Relaxed structures: ZrFe2Si

In ZrFe2Si, one Si atom in 8 was replaced by Pb or Bi. All runs used one cell of 32 atoms, in which the atoms and the lattice relaxed.

ZrFe2Si (Fm-3m), relaxed in r2SCAN (our DFT code):
{"group": "Fm-3m", "cell": {"a": 5.891}, "sites": [["Fe", "8c", 0.25, 0.25, 0.25], ["Si", "4b", 0, 0, 0.5], ["Zr", "4a", 0, 0, 0]]}

ZrFe2Si (Fm-3m), relaxed in PBEsol (VASP):
{"group": "Fm-3m", "cell": {"a": 5.864}, "sites": [["Fe", "8c", 0.25, 0.25, 0.25], ["Si", "4b", 0, 0, 0.5], ["Zr", "4a", 0, 0, 0]]}

ZrFe2Si (Fm-3m), relaxed in BEEF-vdW (VASP):
{"group": "Fm-3m", "cell": {"a": 5.935}, "sites": [["Fe", "8c", 0.25, 0.25, 0.25], ["Si", "4b", 0, 0, 0.5], ["Zr", "4a", 0, 0, 0]]}

ZrFe2Si (Fm-3m), relaxed in r2SCAN+rVV10 (our DFT code):
{"group": "Fm-3m", "cell": {"a": 5.878}, "sites": [["Fe", "8c", 0.25, 0.25, 0.25], ["Si", "4b", 0, 0, 0.5], ["Zr", "4a", 0, 0, 0]]}

Pb substituting for Si in ZrFe2Si (Fm-3m), 1 in 8, relaxed in r2SCAN (our DFT code):
{"group": "Fm-3m", "cell": {"a": 11.886}, "sites": [["Fe", "32f", 0.1245, 0.1245, 0.1245], ["Fe", "32f", 0.1293, 0.1293, 0.3707], ["Pb", "4b", 0, 0, 0.5], ["Si", "4a", 0, 0, 0], ["Si", "24d", 0, 0.25, 0.25], ["Zr", "8c", 0.25, 0.25, 0.25], ["Zr", "24e", 0, 0, 0.2472]]}

Pb substituting for Si in ZrFe2Si (Fm-3m), 1 in 8, relaxed in PBEsol (VASP):
{"group": "Fm-3m", "cell": {"a": 11.828}, "sites": [["Fe", "32f", 0.1245, 0.1245, 0.1245], ["Fe", "32f", 0.1293, 0.1293, 0.3707], ["Pb", "4b", 0, 0, 0.5], ["Si", "4a", 0, 0, 0], ["Si", "24d", 0, 0.25, 0.25], ["Zr", "8c", 0.25, 0.25, 0.25], ["Zr", "24e", 0, 0, 0.2472]]}

Pb substituting for Si in ZrFe2Si (Fm-3m), 1 in 8, relaxed in BEEF-vdW (VASP):
{"group": "Fm-3m", "cell": {"a": 11.98}, "sites": [["Fe", "32f", 0.1245, 0.1245, 0.1245], ["Fe", "32f", 0.1294, 0.1294, 0.3706], ["Pb", "4b", 0, 0, 0.5], ["Si", "4a", 0, 0, 0], ["Si", "24d", 0, 0.25, 0.25], ["Zr", "8c", 0.25, 0.25, 0.25], ["Zr", "24e", 0, 0, 0.247]]}

Pb substituting for Si in ZrFe2Si (Fm-3m), 1 in 8, relaxed in r2SCAN+rVV10 (our DFT code):
{"group": "Fm-3m", "cell": {"a": 11.857}, "sites": [["Fe", "32f", 0.1245, 0.1245, 0.1245], ["Fe", "32f", 0.1293, 0.1293, 0.3707], ["Pb", "4b", 0, 0, 0.5], ["Si", "4a", 0, 0, 0], ["Si", "24d", 0, 0.25, 0.25], ["Zr", "8c", 0.25, 0.25, 0.25], ["Zr", "24e", 0, 0, 0.2472]]}

Bi substituting for Si in ZrFe2Si (Fm-3m), 1 in 8, spin-polarized, relaxed in r2SCAN (our DFT code) (doubtful):
{"group": "Fm-3m", "cell": {"a": 11.897}, "sites": [["Bi", "4b", 0, 0, 0.5], ["Fe", "32f", 0.1244, 0.1244, 0.1244], ["Fe", "32f", 0.1291, 0.1291, 0.3709], ["Si", "4a", 0, 0, 0], ["Si", "24d", 0, 0.25, 0.25], ["Zr", "8c", 0.25, 0.25, 0.25], ["Zr", "24e", 0, 0, 0.2462]]}

Bi substituting for Si in ZrFe2Si (Fm-3m), 1 in 8, spin-polarized, relaxed in PBEsol (VASP) (doubtful):
{"group": "Fm-3m", "cell": {"a": 11.835}, "sites": [["Bi", "4b", 0, 0, 0.5], ["Fe", "32f", 0.1246, 0.1246, 0.1246], ["Fe", "32f", 0.129, 0.129, 0.371], ["Si", "4a", 0, 0, 0], ["Si", "24d", 0, 0.25, 0.25], ["Zr", "8c", 0.25, 0.25, 0.25], ["Zr", "24e", 0, 0, 0.2461]]}

Bi substituting for Si in ZrFe2Si (Fm-3m), 1 in 8, spin-polarized, relaxed in r2SCAN+rVV10 (our DFT code) (doubtful):
{"group": "Fm-3m", "cell": {"a": 12.19}, "sites": [["Bi", "4b", 0, 0, 0.5], ["Fe", "32f", 0.1288, 0.1288, 0.1288], ["Fe", "32f", 0.1322, 0.1322, 0.3678], ["Si", "4a", 0, 0, 0], ["Si", "24d", 0, 0.25, 0.25], ["Zr", "8c", 0.25, 0.25, 0.25], ["Zr", "24e", 0, 0, 0.247]]}
